Orthorhombic MoW3Si4Ge4 from first principles

This crystal was modelled from MoSi2 (I4/mmm) by making a 1 + 1 superlattice of Si and Ge (110) planes, then replacing 75% of the Mo by W in an ordered pattern.

The geometry is from r2SCAN (VASP, 500 eV cutoff) under symmetry constraints. Single-point runs followed with optPBE-vdW (VASP). Values from PBEsol (VASP) and the machine-learned potential PET-OMat-S follow a separate relaxation.

Computing times, on virtual CPUs of a shared Intel Xeon server
Method | k-points | One run
r2SCAN (VASP) | 7×7×7 | not given
r2SCAN (GPAW) | 7×7×7 | 4.5 min on 8 CPUs
PBEsol (VASP) | 7×7×7 | not given
optPBE-vdW (VASP) | 7×7×7 | not given
PET-OMat-S | n/a | under 1 s on 1 CPU
One run is the wall time to compute the 12-atom cell from scratch, at fixed geometry with those k-points, plus any analysis of its bands, orbitals and charges, which differs between methods.

optPBE-vdW is a nonlocal van der Waals functional whose exchange was fitted to molecular dimers. The density of states is a broadened average over interpolated bands, and can be 20% or more from the value at the Fermi level itself.

data_MoW3Si4Ge4
_symmetry_space_group_name_H-M 'Immm'
_symmetry_Int_Tables_number 71
_cell_length_a 4.629
_cell_length_b 7.994
_cell_length_c 9.24
_cell_angle_alpha 90
_cell_angle_beta 90
_cell_angle_gamma 90
loop_
_atom_site_label
_atom_site_fract_x
_atom_site_fract_y
_atom_site_fract_z
Ge1 0 0.3344 0.2494
Si1 0 0.1605 0
Si2 0 0.1607 0.5
W1 0 0 0.2503
Mo1 0 0.5 0
W2 0.5 0 0

Property | r2SCAN | PBEsol | PET-OMat-S | optPBE-vdW
Formation energy (eV/atom) | −0.109 | −0.255 | −0.140 | n/a
Volume per atom (Å³) | 14.25 | 14.14 | 14.51 | n/a
Bulk modulus (GPa) | n/a | n/a | 185 | n/a
Density of states within 0.4 eV of E_F (states/eV per atom) | 0.15 | 0.20 | n/a | 0.19

It has no band gap in r2SCAN, and the states at the Fermi level are mainly W d and Mo d.

At 0 K, PET-OMat-S finds no imaginary vibration in a supercell of 24 atoms.